Crystal record: LaTiPt2Zn (I-4m2)

The starting structure is a calculated one from the Alexandria database (agm005017389).

Method
Structure relaxed by r2SCAN in our DFT code. Relaxed separately: the hybrid HSE06 (our DFT code), PBEsol (our DFT code) and the machine-learned potential SevenNet-l3i5.

Computing times, on virtual CPUs of a shared AMD EPYC server
Method | k-points | One run
r2SCAN (our DFT code) | 10×10×10 | 72 s on 1 CPU
PBEsol (our DFT code) | 10×10×10 | 44 s on 1 CPU
OFR2 (VASP) | 10×10×10 | not given
r2SCAN+SOC (our DFT code) | 10×10×10 | 3.2 min on 2 CPUs
HSE06 (our DFT code) | 8×8×8 | 56 s on 6 CPUs
SevenNet-l3i5 | n/a | under 1 s on 1 CPU
PBEsol+DMFT (w2dynamics) | 10×10×10 | not given
One run is the wall time to compute the 5-atom cell from scratch, at fixed geometry with those k-points, plus any analysis of its bands, orbitals and charges, which differs between methods. DMFT's k-points and times are for primitive cells, which can have fewer atoms, and one run covers its bands and all the iterations of its loop.

HSE06 tends to make a metal's bands too wide and its moments too large, so a GGA is often nearer to measurement. The density of states is a broadened average over interpolated bands, and can be 20% or more from the value at the Fermi level itself.

Properties
Property | Method and value
Formation energy (eV/atom) | r2SCAN gives −0.936, HSE06 gives −0.936, PBEsol gives −0.819, SevenNet-l3i5 gives −0.939
Volume per atom (Å³) | r2SCAN gives 19.84, HSE06 gives 19.86, PBEsol gives 19.31, SevenNet-l3i5 gives 20.01
Bulk modulus (GPa) | HSE06 gives 121, PBEsol gives 129, SevenNet-l3i5 gives 108
Density of states at E_F (states/eV per atom) | r2SCAN gives 1.02, HSE06 gives 0.74, PBEsol gives 1.07
Highest phonon at Γ (cm⁻¹) | r2SCAN gives 225, HSE06 gives 224, PBEsol gives 228, SevenNet-l3i5 gives 203

It has no band gap in r2SCAN. It has none in HSE06 either. Dynamical mean-field theory (PBEsol+DMFT in w2dynamics; U = 3.7 eV and J = 0.57 eV on Ti d; no 4f states) describes the paramagnet at 600 K. Such results depend on U and J. The paramagnet is a Fermi liquid. It has a mass enhancement of 1.2 and no large unscreened d moment.

Stability
At 0 K, r2SCAN finds no imaginary vibration at the zone centre.

Structure
The crystal is tetragonal (I-4m2). Its primitive cell in JSON:
{"lattice_angstrom": [[0.0, 0.0, -4.0695], [-4.0695, 0.0, 0.0], [2.0348, 5.9886, -2.0348]], "species": ["Ti", "Zn", "La", "Pt", "Pt"], "fractional": [[0.25, 0.25, 0.5], [0.75, 0.75, 0.5], [0.0, 0.0, 0.0], [0.3851, 0.6149, 0.2298], [0.6149, 0.3851, 0.7702]]}